Relaxed structures: Pt5Cu

Films of Pt5Cu with (010) faces were cut to different thicknesses. Each has the bulk's composition, and bare surfaces. The in-plane lattice was held at the bulk's, and all atoms relaxed.

Pt5Cu (Cmmm), relaxed in BEEF-vdW (VASP):
{"group": "Cmmm", "cell": {"a": 3.936, "b": 11.888, "c": 3.94}, "sites": [["Cu", "2c", 0, 0.5, 0.5], ["Pt", "2a", 0, 0, 0], ["Pt", "4i", 0, 0.3343, 0], ["Pt", "4j", 0, 0.1609, 0.5]]}

The (010) surface of Pt5Cu (Cmmm), 5.8 Å film, relaxed in r2SCAN (VASP):
6
Lattice="3.8854 0 0 0 3.8844 0 0 0 16.8417" pbc="T T F"
Pt 0 0 6.564
Pt 1.943 1.942 6.563
Cu 1.943 0 8.421
Pt 0 1.942 8.421
Pt 0 0 10.278
Pt 1.943 1.942 10.278

The (010) surface of Pt5Cu (Cmmm), 5.8 Å film, relaxed in PBEsol (VASP):
6
Lattice="3.8653 0 0 0 3.8642 0 0 0 16.8417" pbc="T T F"
Pt 0 0 6.578
Pt 1.933 1.932 6.578
Cu 1.933 0 8.421
Pt 0 1.932 8.421
Pt 0 0 10.264
Pt 1.933 1.932 10.264

The (010) surface of Pt5Cu (Cmmm), 5.8 Å film, relaxed in BEEF-vdW (VASP):
6
Lattice="3.9401 0 0 0 3.9357 0 0 0 16.8417" pbc="T T F"
Pt 0 0 6.527
Pt 1.97 1.968 6.528
Cu 1.97 0 8.421
Pt 0 1.968 8.421
Pt 0 0 10.314
Pt 1.97 1.968 10.314

The (010) surface of Pt5Cu (Cmmm), 11.6 Å film, relaxed in r2SCAN (VASP):
12
Lattice="3.8854 0 0 0 3.8844 0 0 0 22.6476" pbc="T T F"
Pt 0 0 6.52
Pt 1.943 1.942 6.537
Cu 1.943 0 8.386
Pt 0 1.942 8.394
Pt 0 0 10.326
Pt 1.943 1.942 10.275
Pt 0 1.942 12.321
Pt 1.943 0 12.373
Pt 0 0 14.253
Cu 1.943 1.942 14.262
Pt 1.943 0 16.111
Pt 0 1.942 16.127

The (010) surface of Pt5Cu (Cmmm), 11.6 Å film, relaxed in PBEsol (VASP):
12
Lattice="3.8653 0 0 0 3.8642 0 0 0 22.6476" pbc="T T F"
Pt 0 0 6.562
Pt 1.933 1.932 6.581
Cu 1.933 0 8.419
Pt 0 1.932 8.42
Pt 0 0 10.337
Pt 1.933 1.932 10.292
Pt 0 1.932 12.31
Pt 1.933 0 12.356
Pt 0 0 14.227
Cu 1.933 1.932 14.228
Pt 1.933 0 16.067
Pt 0 1.932 16.085

The (010) surface of Pt5Cu (Cmmm), 11.6 Å film, relaxed in BEEF-vdW (VASP):
12
Lattice="3.9401 0 0 0 3.9357 0 0 0 22.6476" pbc="T T F"
Pt 0 0 6.444
Pt 1.97 1.968 6.465
Cu 1.97 0 8.354
Pt 0 1.968 8.355
Pt 0 0 10.317
Pt 1.97 1.968 10.266
Pt 0 1.968 12.331
Pt 1.97 0 12.382
Pt 0 0 14.292
Cu 1.97 1.968 14.294
Pt 1.97 0 16.183
Pt 0 1.968 16.204

The (010) surface of Pt5Cu (Cmmm), 17.4 Å film, relaxed in r2SCAN (VASP):
18
Lattice="3.8854 0 0 0 3.8844 0 0 0 28.4534" pbc="T T F"
Pt 0 0 6.505
Pt 1.943 1.942 6.516
Cu 1.943 0 8.369
Pt 0 1.942 8.376
Pt 0 0 10.298
Pt 1.943 1.942 10.26
Pt 0 1.942 12.28
Pt 1.943 0 12.357
Pt 0 0 14.227
Cu 1.943 1.942 14.227
Pt 1.943 0 16.097
Pt 0 1.942 16.173
Pt 0 0 18.155
Pt 1.943 1.942 18.194
Cu 1.943 0 20.084
Pt 0 1.942 20.078
Pt 0 0 21.948
Pt 1.943 1.942 21.937

The (010) surface of Pt5Cu (Cmmm), 17.4 Å film, relaxed in PBEsol (VASP):
18
Lattice="3.8653 0 0 0 3.8642 0 0 0 28.4534" pbc="T T F"
Pt 0 0 6.573
Pt 1.933 1.932 6.583
Cu 1.933 0 8.423
Pt 0 1.932 8.426
Pt 0 0 10.334
Pt 1.933 1.932 10.3
Pt 0 1.932 12.299
Pt 1.933 0 12.364
Pt 0 0 14.227
Cu 1.933 1.932 14.227
Pt 1.933 0 16.089
Pt 0 1.932 16.154
Pt 0 0 18.119
Pt 1.933 1.932 18.153
Cu 1.933 0 20.031
Pt 0 1.932 20.028
Pt 0 0 21.881
Pt 1.933 1.932 21.871

The (010) surface of Pt5Cu (Cmmm), 17.4 Å film, relaxed in BEEF-vdW (VASP):
18
Lattice="3.9401 0 0 0 3.9357 0 0 0 28.4534" pbc="T T F"
Pt 0 0 6.384
Pt 1.97 1.968 6.398
Cu 1.97 0 8.29
Pt 0 1.968 8.295
Pt 0 0 10.245
Pt 1.97 1.968 10.209
Pt 1.97 0 12.326
Pt 0 1.968 12.251
Pt 0 0 14.227
Cu 1.97 1.968 14.227
Pt 1.97 0 16.127
Pt 0 1.968 16.202
Pt 0 0 18.209
Pt 1.97 1.968 18.244
Cu 1.97 0 20.164
Pt 0 1.968 20.159
Pt 0 0 22.069
Pt 1.97 1.968 22.056
